Relaxed structures: TiO2

Shear strain was applied to TiO2 between [110] and [001]. The strain is the decrease of the right angle between them, in hundredths of a radian. Only the atoms relaxed in the strained cells.

TiO2 (P42/mnm), +1.8% shear strain between [110] and [001], relaxed in r2SCAN (our DFT code):
{"group": "C2/m", "cell": {"a": 6.501, "b": 6.501, "c": 2.954, "beta": 91.03}, "sites": [["O", "4h", 0, 0.1954, 0.5], ["O", "4i", 0.1954, 0.5, 0.0037], ["Ti", "2a", 0, 0, 0], ["Ti", "2d", 0, 0.5, 0.5]]}

TiO2 (P42/mnm), +1.8% shear strain between [110] and [001], relaxed in PBEsol (our DFT code):
{"group": "C2/m", "cell": {"a": 6.493, "b": 6.493, "c": 2.939, "beta": 91.03}, "sites": [["O", "4h", 0, 0.1956, 0.5], ["O", "4i", 0.1956, 0.5, 0.004], ["Ti", "2a", 0, 0, 0], ["Ti", "2d", 0, 0.5, 0.5]]}

TiO2 (P42/mnm), +1.8% shear strain between [110] and [001], relaxed in SCAN+rVV10 (VASP):
{"group": "C2/m", "cell": {"a": 6.486, "b": 6.486, "c": 2.957, "beta": 91.03}, "sites": [["O", "4h", 0, 0.1957, 0.5], ["O", "4i", 0.1957, 0.5, 0.0038], ["Ti", "2a", 0, 0, 0], ["Ti", "2d", 0, 0.5, 0.5]]}

TiO2 (P42/mnm), +1.8% shear strain between [110] and [001], relaxed in LDA (CP2K):
{"group": "C2/m", "cell": {"a": 6.427, "b": 6.427, "c": 2.922, "beta": 91.03}, "sites": [["O", "4h", 0, 0.1958, 0.5], ["O", "4i", 0.1959, 0.5, 0.004], ["Ti", "2a", 0, 0, 0], ["Ti", "2d", 0, 0.5, 0.5]]}

TiO2 (P42/mnm), +3.6% shear strain between [110] and [001], relaxed in r2SCAN (our DFT code):
{"group": "C2/m", "cell": {"a": 6.502, "b": 6.501, "c": 2.954, "beta": 92.06}, "sites": [["O", "4h", 0, 0.1954, 0.5], ["O", "4i", 0.1955, 0.5, 0.0074], ["Ti", "2a", 0, 0, 0], ["Ti", "2d", 0, 0.5, 0.5]]}

TiO2 (P42/mnm), +3.6% shear strain between [110] and [001], relaxed in PBEsol (our DFT code):
{"group": "C2/m", "cell": {"a": 6.494, "b": 6.493, "c": 2.939, "beta": 92.06}, "sites": [["O", "4h", 0, 0.1956, 0.5], ["O", "4i", 0.1957, 0.5, 0.008], ["Ti", "2a", 0, 0, 0], ["Ti", "2d", 0, 0.5, 0.5]]}

TiO2 (P42/mnm), +3.6% shear strain between [110] and [001], relaxed in SCAN+rVV10 (VASP):
{"group": "C2/m", "cell": {"a": 6.487, "b": 6.486, "c": 2.957, "beta": 92.06}, "sites": [["O", "4h", 0, 0.1957, 0.5], ["O", "4i", 0.1958, 0.5, 0.0079], ["Ti", "2a", 0, 0, 0], ["Ti", "2d", 0, 0.5, 0.5]]}

TiO2 (P42/mnm), +3.6% shear strain between [110] and [001], relaxed in LDA (CP2K):
{"group": "C2/m", "cell": {"a": 6.428, "b": 6.427, "c": 2.922, "beta": 92.06}, "sites": [["O", "4h", 0, 0.1959, 0.5], ["O", "4i", 0.1959, 0.5, 0.0082], ["Ti", "2a", 0, 0, 0], ["Ti", "2d", 0, 0.5, 0.5]]}

TiO2 (P42/mnm), +5.4% shear strain between [110] and [001], relaxed in r2SCAN (our DFT code):
{"group": "C2/m", "cell": {"a": 6.503, "b": 6.501, "c": 2.955, "beta": 93.09}, "sites": [["O", "4h", 0, 0.1955, 0.5], ["O", "4i", 0.1956, 0.5, 0.0111], ["Ti", "2a", 0, 0, 0], ["Ti", "2d", 0, 0.5, 0.5]]}

TiO2 (P42/mnm), +5.4% shear strain between [110] and [001], relaxed in PBEsol (our DFT code):
{"group": "C2/m", "cell": {"a": 6.495, "b": 6.493, "c": 2.94, "beta": 93.09}, "sites": [["O", "4h", 0, 0.1957, 0.5], ["O", "4i", 0.1958, 0.5, 0.012], ["Ti", "2a", 0, 0, 0], ["Ti", "2d", 0, 0.5, 0.5]]}

TiO2 (P42/mnm), +5.4% shear strain between [110] and [001], relaxed in SCAN+rVV10 (VASP):
{"group": "C2/m", "cell": {"a": 6.488, "b": 6.486, "c": 2.957, "beta": 93.09}, "sites": [["O", "4h", 0, 0.1958, 0.5], ["O", "4i", 0.1959, 0.5, 0.012], ["Ti", "2a", 0, 0, 0], ["Ti", "2d", 0, 0.5, 0.5]]}

TiO2 (P42/mnm), +5.4% shear strain between [110] and [001], relaxed in r2SCAN+D3(BJ)-ATM (our DFT code):
{"group": "C2/m", "cell": {"a": 6.489, "b": 6.487, "c": 2.952, "beta": 93.09}, "sites": [["O", "4h", 0, 0.1957, 0.5], ["O", "4i", 0.1958, 0.5, 0.0113], ["Ti", "2a", 0, 0, 0], ["Ti", "2d", 0, 0.5, 0.5]]}

TiO2 (P42/mnm), +5.4% shear strain between [110] and [001], relaxed in LDA (CP2K):
{"group": "C2/m", "cell": {"a": 6.429, "b": 6.427, "c": 2.923, "beta": 93.09}, "sites": [["O", "4h", 0, 0.1959, 0.5], ["O", "4i", 0.196, 0.5, 0.0125], ["Ti", "2a", 0, 0, 0], ["Ti", "2d", 0, 0.5, 0.5]]}
